Relaxed structures: C11H6ClO3P

Hydrostatic pressure was applied to C11H6ClO3P. The atoms and the lattice relaxed at each pressure.

C11H6ClO3P (P-1), relaxed in r2SCAN+D3(BJ) (our DFT code) (doubtful: two programs disagree under rVV10):
{"group": "P-1", "cell": {"a": 6.95, "b": 8.274, "c": 10.114, "alpha": 104.21, "beta": 101.68, "gamma": 113.06}, "sites": [["C", "2i", 0.214, 0.5018, 0.4056], ["C", "2i", 0.2178, 0.2027, 0.2872], ["C", "2i", 0.2263, 0.3312, 0.41], ["C", "2i", 0.2368, 0.0408, 0.2881], ["C", "2i", 0.2595, 0.2951, 0.5431], ["C", "2i", 0.262, 0.0031, 0.4127], ["C", "2i", 0.2757, 0.1278, 0.542], ["C", "2i", 0.2805, 0.4171, 0.6762], ["C", "2i", 0.3086, 0.088, 0.6703], ["C", "2i", 0.3166, 0.376, 0.8], ["C", "2i", 0.3298, 0.2106, 0.7981], ["Cl", "2i", 0.2404, 0.8012, 0.9083], ["H", "2i", 0.2305, 0.9488, 0.189], ["H", "2i", 0.2701, 0.5446, 0.6813], ["H", "2i", 0.2717, 0.8761, 0.4143], ["H", "2i", 0.3157, 0.9582, 0.6645], ["H", "2i", 0.3322, 0.4733, 0.9001], ["H", "2i", 0.3546, 0.1794, 0.8962], ["O", "2i", 0.1766, 0.5211, 0.2697], ["O", "2i", 0.1949, 0.227, 0.1565], ["O", "2i", 0.2378, 0.6315, 0.5042], ["P", "2i", 0.0944, 0.3609, 0.1131]]}

C11H6ClO3P (P-1), relaxed in rVV10 (our DFT code) (doubtful: two programs disagree under rVV10):
{"group": "P-1", "cell": {"a": 6.979, "b": 8.288, "c": 9.946, "alpha": 102.99, "beta": 100.68, "gamma": 113.75}, "sites": [["C", "2i", 0.2108, 0.5055, 0.4036], ["C", "2i", 0.2138, 0.2085, 0.2802], ["C", "2i", 0.2237, 0.334, 0.4059], ["C", "2i", 0.2336, 0.046, 0.2797], ["C", "2i", 0.2583, 0.2931, 0.5403], ["C", "2i", 0.2593, 0.0035, 0.4055], ["C", "2i", 0.2735, 0.1244, 0.5376], ["C", "2i", 0.2822, 0.4121, 0.6763], ["C", "2i", 0.3068, 0.0799, 0.6671], ["C", "2i", 0.3191, 0.3667, 0.8011], ["C", "2i", 0.3298, 0.1994, 0.7975], ["Cl", "2i", 0.2525, 0.7946, 0.9103], ["H", "2i", 0.2277, 0.9573, 0.1784], ["H", "2i", 0.269, 0.8756, 0.4058], ["H", "2i", 0.2737, 0.5411, 0.6831], ["H", "2i", 0.3131, 0.9492, 0.6604], ["H", "2i", 0.3373, 0.4625, 0.9033], ["H", "2i", 0.3549, 0.1646, 0.8964], ["O", "2i", 0.1685, 0.5299, 0.2652], ["O", "2i", 0.189, 0.2362, 0.1468], ["O", "2i", 0.2371, 0.6338, 0.5049], ["P", "2i", 0.0856, 0.3725, 0.1055]]}

C11H6ClO3P (P-1), relaxed in LDA (Quantum ESPRESSO):
{"group": "P-1", "cell": {"a": 6.749, "b": 8.101, "c": 9.808, "alpha": 104.06, "beta": 101.0, "gamma": 113.62}, "sites": [["C", "2i", 0.2148, 0.5062, 0.4054], ["C", "2i", 0.2165, 0.2018, 0.2828], ["C", "2i", 0.2266, 0.3327, 0.4092], ["C", "2i", 0.2354, 0.037, 0.2841], ["C", "2i", 0.2612, 0.9983, 0.412], ["C", "2i", 0.2618, 0.2964, 0.5454], ["C", "2i", 0.2764, 0.1258, 0.5445], ["C", "2i", 0.2873, 0.4223, 0.6819], ["C", "2i", 0.3102, 0.0856, 0.6761], ["C", "2i", 0.3254, 0.3815, 0.8093], ["C", "2i", 0.3348, 0.2118, 0.8074], ["Cl", "2i", 0.2519, 0.8032, 0.9105], ["H", "2i", 0.2294, 0.9421, 0.1803], ["H", "2i", 0.2702, 0.8662, 0.4144], ["H", "2i", 0.2786, 0.5554, 0.6861], ["H", "2i", 0.3153, 0.9499, 0.6696], ["H", "2i", 0.3444, 0.4842, 0.914], ["H", "2i", 0.3606, 0.1792, 0.9099], ["O", "2i", 0.1758, 0.5268, 0.2676], ["O", "2i", 0.1928, 0.2268, 0.1493], ["O", "2i", 0.2403, 0.6385, 0.5084], ["P", "2i", 0.0904, 0.3642, 0.106]]}

C11H6ClO3P (P-1), at 1.5 GPa, relaxed in r2SCAN+D3(BJ) (our DFT code):
{"group": "P-1", "cell": {"a": 6.652, "b": 8.129, "c": 9.72, "alpha": 103.47, "beta": 100.12, "gamma": 113.89}, "sites": [["C", "2i", 0.2094, 0.5073, 0.3999], ["C", "2i", 0.2151, 0.2067, 0.2745], ["C", "2i", 0.2225, 0.3335, 0.402], ["C", "2i", 0.2366, 0.0427, 0.2741], ["C", "2i", 0.2572, 0.2931, 0.5382], ["C", "2i", 0.2602, 0.9998, 0.4017], ["C", "2i", 0.2729, 0.1226, 0.5357], ["C", "2i", 0.2832, 0.4159, 0.6763], ["C", "2i", 0.3056, 0.0786, 0.6673], ["C", "2i", 0.3215, 0.3718, 0.8033], ["C", "2i", 0.3299, 0.2015, 0.7998], ["Cl", "2i", 0.2608, 0.7976, 0.9062], ["H", "2i", 0.2328, 0.9529, 0.1715], ["H", "2i", 0.2701, 0.8704, 0.402], ["H", "2i", 0.2766, 0.5471, 0.6827], ["H", "2i", 0.31, 0.9455, 0.66], ["H", "2i", 0.343, 0.4711, 0.9072], ["H", "2i", 0.3537, 0.1669, 0.9003], ["O", "2i", 0.1698, 0.5312, 0.261], ["O", "2i", 0.1909, 0.2353, 0.1402], ["O", "2i", 0.2343, 0.6365, 0.5028], ["P", "2i", 0.0811, 0.3702, 0.1004]]}

C11H6ClO3P (P-1), at 1.5 GPa, relaxed in rVV10 (our DFT code):
{"group": "P-1", "cell": {"a": 6.699, "b": 8.156, "c": 9.676, "alpha": 103.19, "beta": 99.52, "gamma": 114.1}, "sites": [["C", "2i", 0.2085, 0.5077, 0.3996], ["C", "2i", 0.2133, 0.2068, 0.2717], ["C", "2i", 0.2215, 0.3334, 0.4007], ["C", "2i", 0.2355, 0.0426, 0.271], ["C", "2i", 0.2568, 0.292, 0.5379], ["C", "2i", 0.2595, 0.9985, 0.3995], ["C", "2i", 0.2723, 0.1206, 0.5348], ["C", "2i", 0.2837, 0.4143, 0.6773], ["C", "2i", 0.3047, 0.0754, 0.6673], ["C", "2i", 0.3221, 0.369, 0.805], ["C", "2i", 0.3294, 0.1978, 0.8011], ["Cl", "2i", 0.2683, 0.7976, 0.9078], ["H", "2i", 0.2324, 0.9533, 0.1674], ["H", "2i", 0.2693, 0.8686, 0.3993], ["H", "2i", 0.2776, 0.5462, 0.6843], ["H", "2i", 0.3091, 0.9419, 0.6602], ["H", "2i", 0.3443, 0.4685, 0.9098], ["H", "2i", 0.3532, 0.1624, 0.9023], ["O", "2i", 0.1666, 0.5339, 0.2588], ["O", "2i", 0.1877, 0.2351, 0.1352], ["O", "2i", 0.2344, 0.6374, 0.5039], ["P", "2i", 0.077, 0.3721, 0.0959]]}

C11H6ClO3P (P-1), at 3 GPa, relaxed in r2SCAN+D3(BJ) (our DFT code):
{"group": "P-1", "cell": {"a": 6.486, "b": 8.005, "c": 9.546, "alpha": 68.22, "beta": 80.17, "gamma": 66.38}, "sites": [["C", "2i", 0.0091, 0.2061, 0.7316], ["C", "2i", 0.0364, 0.7079, 0.536], ["C", "2i", 0.0495, 0.6279, 0.8052], ["C", "2i", 0.1124, 0.6666, 0.3978], ["C", "2i", 0.1292, 0.1989, 0.1983], ["C", "2i", 0.1333, 0.5835, 0.6762], ["C", "2i", 0.1518, 0.1198, 0.4665], ["C", "2i", 0.1976, 0.0411, 0.7317], ["C", "2i", 0.2286, 0.0746, 0.3329], ["C", "2i", 0.2641, 0.9966, 0.6024], ["C", "2i", 0.3013, 0.4908, 0.3963], ["Cl", "2i", 0.4724, 0.798, 0.0955], ["H", "2i", 0.1272, 0.526, 0.9106], ["H", "2i", 0.1867, 0.1636, 0.0962], ["H", "2i", 0.2715, 0.4503, 0.6824], ["H", "2i", 0.2863, 0.9513, 0.8356], ["H", "2i", 0.3666, 0.9395, 0.3402], ["H", "2i", 0.4048, 0.866, 0.6021], ["O", "2i", 0.0452, 0.7646, 0.1319], ["O", "2i", 0.3654, 0.4648, 0.2558], ["O", "2i", 0.4067, 0.3612, 0.5013], ["P", "2i", 0.296, 0.6292, 0.0931]]}

C11H6ClO3P (P-1), at 3 GPa, relaxed in rVV10 (our DFT code):
{"group": "P-1", "cell": {"a": 6.527, "b": 8.024, "c": 9.522, "alpha": 69.05, "beta": 81.01, "gamma": 66.42}, "sites": [["C", "2i", 0.0081, 0.2055, 0.7343], ["C", "2i", 0.035, 0.7094, 0.5353], ["C", "2i", 0.0461, 0.6304, 0.806], ["C", "2i", 0.1125, 0.667, 0.3966], ["C", "2i", 0.1307, 0.5851, 0.6765], ["C", "2i", 0.1324, 0.1958, 0.198], ["C", "2i", 0.1532, 0.1176, 0.4678], ["C", "2i", 0.1969, 0.0402, 0.7349], ["C", "2i", 0.2308, 0.0716, 0.3336], ["C", "2i", 0.2645, 0.995, 0.6049], ["C", "2i", 0.3016, 0.4908, 0.3961], ["Cl", "2i", 0.479, 0.7982, 0.0952], ["H", "2i", 0.1228, 0.5282, 0.9122], ["H", "2i", 0.1907, 0.1598, 0.0955], ["H", "2i", 0.269, 0.4511, 0.6834], ["H", "2i", 0.2854, 0.9509, 0.8397], ["H", "2i", 0.3689, 0.936, 0.341], ["H", "2i", 0.4053, 0.8637, 0.6053], ["O", "2i", 0.0469, 0.7657, 0.1274], ["O", "2i", 0.3699, 0.4629, 0.254], ["O", "2i", 0.4062, 0.3606, 0.5025], ["P", "2i", 0.3005, 0.6283, 0.0895]]}

C11H6ClO3P (P-1), at 4.5 GPa, relaxed in r2SCAN+D3(BJ) (our DFT code):
{"group": "P-1", "cell": {"a": 6.366, "b": 7.882, "c": 9.401, "alpha": 68.63, "beta": 80.44, "gamma": 66.98}, "sites": [["C", "2i", 0.0087, 0.2062, 0.7377], ["C", "2i", 0.0363, 0.7096, 0.5329], ["C", "2i", 0.0474, 0.6299, 0.8054], ["C", "2i", 0.1135, 0.6668, 0.3934], ["C", "2i", 0.1314, 0.1946, 0.1985], ["C", "2i", 0.1327, 0.5846, 0.6748], ["C", "2i", 0.1533, 0.1168, 0.4699], ["C", "2i", 0.1996, 0.0406, 0.738], ["C", "2i", 0.2305, 0.07, 0.3348], ["C", "2i", 0.2667, 0.9942, 0.6073], ["C", "2i", 0.3038, 0.4894, 0.3926], ["Cl", "2i", 0.481, 0.7963, 0.0974], ["H", "2i", 0.1237, 0.5267, 0.9122], ["H", "2i", 0.1886, 0.1578, 0.0954], ["H", "2i", 0.271, 0.45, 0.6811], ["H", "2i", 0.2894, 0.9516, 0.8429], ["H", "2i", 0.3686, 0.9333, 0.3425], ["H", "2i", 0.4085, 0.8625, 0.6073], ["O", "2i", 0.0479, 0.7637, 0.1242], ["O", "2i", 0.3689, 0.461, 0.2509], ["O", "2i", 0.4092, 0.36, 0.4994], ["P", "2i", 0.3031, 0.6276, 0.0867]]}

C11H6ClO3P (P-1), at 4.5 GPa, relaxed in rVV10 (our DFT code):
{"group": "P-1", "cell": {"a": 6.407, "b": 7.913, "c": 9.403, "alpha": 69.23, "beta": 81.22, "gamma": 67.04}, "sites": [["C", "2i", 0.0086, 0.2049, 0.7396], ["C", "2i", 0.0346, 0.7114, 0.5325], ["C", "2i", 0.0443, 0.6321, 0.8061], ["C", "2i", 0.113, 0.6679, 0.3927], ["C", "2i", 0.1301, 0.5864, 0.6753], ["C", "2i", 0.1341, 0.1919, 0.1983], ["C", "2i", 0.1549, 0.1144, 0.4709], ["C", "2i", 0.1996, 0.039, 0.7404], ["C", "2i", 0.2327, 0.0672, 0.3355], ["C", "2i", 0.2676, 0.9921, 0.6094], ["C", "2i", 0.3032, 0.4902, 0.393], ["Cl", "2i", 0.4865, 0.7971, 0.0981], ["H", "2i", 0.12, 0.5286, 0.9135], ["H", "2i", 0.1921, 0.1548, 0.095], ["H", "2i", 0.2685, 0.4513, 0.6824], ["H", "2i", 0.2895, 0.9502, 0.8462], ["H", "2i", 0.3707, 0.9302, 0.3433], ["H", "2i", 0.4094, 0.8599, 0.6101], ["O", "2i", 0.0479, 0.7659, 0.1208], ["O", "2i", 0.3715, 0.4602, 0.2501], ["O", "2i", 0.4084, 0.3597, 0.5008], ["P", "2i", 0.3057, 0.6282, 0.0841]]}

C11H6ClO3P (P-1), at 4.5 GPa, relaxed in LDA (Quantum ESPRESSO):
{"group": "P-1", "cell": {"a": 6.247, "b": 7.709, "c": 9.215, "alpha": 68.89, "beta": 80.52, "gamma": 67.55}, "sites": [["C", "2i", 0.0088, 0.2062, 0.7434], ["C", "2i", 0.0358, 0.7105, 0.531], ["C", "2i", 0.0464, 0.6305, 0.8075], ["C", "2i", 0.1143, 0.6666, 0.3898], ["C", "2i", 0.1316, 0.191, 0.1963], ["C", "2i", 0.1324, 0.5843, 0.6746], ["C", "2i", 0.1547, 0.1142, 0.4714], ["C", "2i", 0.2023, 0.0399, 0.7428], ["C", "2i", 0.232, 0.0656, 0.3345], ["C", "2i", 0.27, 0.9918, 0.6102], ["C", "2i", 0.305, 0.4872, 0.3892], ["Cl", "2i", 0.4882, 0.7957, 0.0985], ["H", "2i", 0.1244, 0.5231, 0.9178], ["H", "2i", 0.189, 0.152, 0.0897], ["H", "2i", 0.2739, 0.445, 0.6796], ["H", "2i", 0.2962, 0.95, 0.8511], ["H", "2i", 0.3732, 0.924, 0.3426], ["H", "2i", 0.4156, 0.8561, 0.6089], ["O", "2i", 0.0494, 0.7626, 0.1171], ["O", "2i", 0.3706, 0.456, 0.2469], ["O", "2i", 0.4119, 0.3571, 0.4992], ["P", "2i", 0.3091, 0.6255, 0.0792]]}
